Relaxed structures: Nb3WMo2

Films of Nb3WMo2 with (001) faces were cut to different thicknesses. Each has the bulk's composition, and bare surfaces. Indices refer to the conventional cell of the ordered crystal (Imma). On the cubic axes of the simpler crystal in which Mo and W aren't told apart, (001) is of the type {110}. The in-plane lattice was held at the bulk's, and all atoms relaxed.

Nb3WMo2 (Imma), relaxed in PBEsol:
{"group": "Imma", "cell": {"a": 4.521, "b": 6.403, "c": 13.561}, "sites": [["Mo", "4e", 0, 0.25, 0.1664], ["Mo", "4e", 0, 0.25, 0.5008], ["Nb", "4a", 0, 0, 0], ["Nb", "8h", 0, 0.0013, 0.3337], ["W", "4e", 0, 0.25, 0.8327]]}

The (001) surface of Nb3WMo2 (Imma), 6.8 Å film, relaxed in r2SCAN:
12
Lattice="6.4474 0 0 0 4.5592 0 0 0 17.5396" pbc="T T F"
Nb 3.232 0 6.525
Nb 6.439 0 6.525
Mo 1.612 2.28 6.543
W 4.836 2.28 6.568
Mo 1.612 0 8.769
Mo 4.836 0 8.77
Nb 0 2.28 8.77
Nb 3.224 2.28 8.77
Nb 0.009 0 11.015
Nb 3.215 0 11.015
W 1.612 2.28 10.971
Mo 4.836 2.28 10.997

The (001) surface of Nb3WMo2 (Imma), 6.8 Å film, relaxed in PBEsol:
12
Lattice="6.4028 0 0 0 4.5214 0 0 0 17.5396" pbc="T T F"
Nb 3.208 0 6.539
Nb 6.396 0 6.539
Mo 1.601 2.261 6.569
W 4.802 2.261 6.586
Mo 1.601 0 8.769
Mo 4.802 0 8.771
Nb 0 2.261 8.77
Nb 3.201 2.261 8.77
Nb 0.006 0 11
Nb 3.195 0 11
W 1.601 2.261 10.953
Mo 4.802 2.261 10.97

The (001) surface of Nb3WMo2 (Imma), 13.6 Å film, relaxed in r2SCAN:
24
Lattice="6.4474 0 0 0 4.5592 0 0 0 24.3218" pbc="T T F"
Nb 3.227 0 6.519
Nb 6.444 0 6.519
Mo 1.612 2.28 6.538
W 4.836 2.28 6.556
Mo 1.612 0 8.737
Mo 4.836 0 8.723
Nb 0.002 2.28 8.746
Nb 3.222 2.28 8.746
Nb 3.231 0 11.028
Nb 6.44 0 11.028
W 1.612 2.28 11.039
Mo 4.836 2.28 11.024
W 1.612 0 13.282
Mo 4.836 0 13.298
Nb 3.231 2.28 13.294
Nb 6.44 2.28 13.294
Nb 0.002 0 15.576
Nb 3.222 0 15.576
Mo 1.612 2.28 15.584
Mo 4.836 2.28 15.599
Mo 1.612 0 17.784
W 4.836 0 17.766
Nb 3.227 2.28 17.803
Nb 6.444 2.28 17.803

The (001) surface of Nb3WMo2 (Imma), 13.6 Å film, relaxed in PBEsol:
24
Lattice="6.4028 0 0 0 4.5214 0 0 0 24.3218" pbc="T T F"
Nb 3.203 0 6.556
Nb 6.401 0 6.556
Mo 1.601 2.261 6.582
W 4.802 2.261 6.591
Mo 4.802 0 8.75
Mo 1.601 0 8.762
Nb 0.001 2.261 8.77
Nb 3.2 2.261 8.77
Nb 3.209 0 11.035
Nb 6.395 0 11.035
W 1.601 2.261 11.046
Mo 4.802 2.261 11.032
W 1.601 0 13.276
Mo 4.802 0 13.29
Nb 3.209 2.261 13.287
Nb 6.395 2.261 13.287
Nb 0.001 0 15.552
Nb 3.2 0 15.552
Mo 1.601 2.261 15.56
Mo 4.802 2.261 15.572
Mo 1.601 0 17.74
W 4.802 0 17.731
Nb 3.203 2.261 17.766
Nb 6.401 2.261 17.766

The (001) surface of Nb3WMo2 (Imma), 20.3 Å film, relaxed in r2SCAN:
36
Lattice="6.4474 0 0 0 4.5592 0 0 0 31.1041" pbc="T T F"
Nb 3.227 0 6.495
Nb 6.444 0 6.495
Mo 1.612 2.28 6.517
W 4.836 2.28 6.533
Mo 1.612 0 8.712
Mo 4.836 0 8.698
Nb 0.002 2.28 8.724
Nb 3.222 2.28 8.724
Nb 3.231 0 11.001
Nb 6.44 0 11.001
W 1.612 2.28 11.01
Mo 4.836 2.28 10.998
W 1.612 0 13.26
Mo 4.836 0 13.276
Nb 3.231 2.28 13.277
Nb 6.44 2.28 13.277
Mo 1.612 2.28 15.539
Nb 0 0 15.552
Nb 3.224 0 15.552
Mo 4.836 2.28 15.565
Mo 1.612 0 17.828
W 4.836 0 17.844
Nb 0.007 2.28 17.827
Nb 3.217 2.28 17.827
Nb 0.007 0 20.103
Nb 3.217 0 20.103
Mo 1.612 2.28 20.106
W 4.836 2.28 20.094
Mo 1.612 0 22.406
Mo 4.836 0 22.392
Nb 3.225 2.28 22.38
Nb 6.446 2.28 22.38
Nb 0.003 0 24.609
Nb 3.22 0 24.609
W 1.612 2.28 24.571
Mo 4.836 2.28 24.587

The (001) surface of Nb3WMo2 (Imma), 20.3 Å film, relaxed in PBEsol:
36
Lattice="6.4028 0 0 0 4.5214 0 0 0 31.1041" pbc="T T F"
Nb 3.203 0 6.557
Nb 6.401 0 6.557
Mo 1.601 2.261 6.584
W 4.802 2.261 6.594
Mo 4.802 0 8.747
Mo 1.601 0 8.759
Nb 0.001 2.261 8.771
Nb 3.2 2.261 8.771
Nb 3.209 0 11.031
Nb 6.395 0 11.031
W 1.601 2.261 11.039
Mo 4.802 2.261 11.028
W 1.601 0 13.277
Mo 4.802 0 13.291
Nb 3.209 2.261 13.293
Nb 6.395 2.261 13.293
Mo 1.601 2.261 15.541
Nb 0 0 15.552
Nb 3.201 0 15.552
Mo 4.802 2.261 15.563
Mo 1.601 0 17.813
W 4.802 0 17.827
Nb 0.007 2.261 17.811
Nb 3.194 2.261 17.811
Nb 0.008 0 20.073
Nb 3.194 0 20.073
Mo 1.601 2.261 20.077
W 4.802 2.261 20.065
Mo 4.802 0 22.345
Nb 3.203 2.261 22.333
Nb 6.401 2.261 22.333
Mo 1.601 0 22.357
Nb 0.002 0 24.547
Nb 3.2 0 24.547
W 1.601 2.261 24.51
Mo 4.802 2.261 24.52
